Relaxed structures: SnCdO2

In SnCdO2, every Cd atom was replaced by Mg or Cu. Each began in the structure of SnCdO2, and the atoms and the lattice relaxed within its symmetry.

SnCdO2 (P21/m), unstable to distortion according to a learned potential, relaxed in PBEsol (VASP):
{"group": "P2_1/m", "cell": {"a": 5.067, "b": 3.496, "c": 7.762, "beta": 100.4}, "sites": [["Cd", "2e", 0.4458, 0.25, 0.6749], ["O", "2e", 0.1499, 0.75, 0.1024], ["O", "2e", 0.3033, 0.25, 0.384], ["Sn", "2e", 0.0307, 0.75, 0.8108]]}

SnMgO2 (P21/m), unstable to distortion according to a learned potential, relaxed in r2SCAN (VASP):
{"group": "P2_1/m", "cell": {"a": 5.0, "b": 3.531, "c": 7.504, "beta": 104.32}, "sites": [["Mg", "2e", 0.445, 0.75, 0.3486], ["O", "2e", 0.1327, 0.75, 0.1214], ["O", "2e", 0.2945, 0.25, 0.4045], ["Sn", "2e", 0.0732, 0.75, 0.8132]]}

SnCuO2 (P21/m), relaxed in PBEsol (VASP):
{"group": "P2_1/m", "cell": {"a": 4.544, "b": 3.319, "c": 6.916, "beta": 95.83}, "sites": [["Cu", "2e", 0.497, 0.25, 0.676], ["O", "2e", 0.1803, 0.75, 0.1114], ["O", "2e", 0.268, 0.25, 0.4265], ["Sn", "2e", 0.0836, 0.75, 0.7887]]}

SnMgO2 (P21/m), held on the lattice of SnCdO2, relaxed in r2SCAN (VASP):
{"group": "P2_1/m", "cell": {"a": 5.108, "b": 3.523, "c": 7.778, "beta": 101.11}, "sites": [["Mg", "2e", 0.4506, 0.75, 0.3517], ["O", "2e", 0.1527, 0.75, 0.124], ["O", "2e", 0.306, 0.25, 0.4047], ["Sn", "2e", 0.0454, 0.75, 0.8049]]}

SnMgO2 (P21/m), held on the lattice of SnCdO2, relaxed in PBEsol (VASP):
{"group": "P2_1/m", "cell": {"a": 5.067, "b": 3.497, "c": 7.762, "beta": 100.41}, "sites": [["Mg", "2e", 0.4556, 0.75, 0.35], ["O", "2e", 0.1576, 0.75, 0.1217], ["O", "2e", 0.304, 0.25, 0.4052], ["Sn", "2e", 0.0457, 0.75, 0.8044]]}
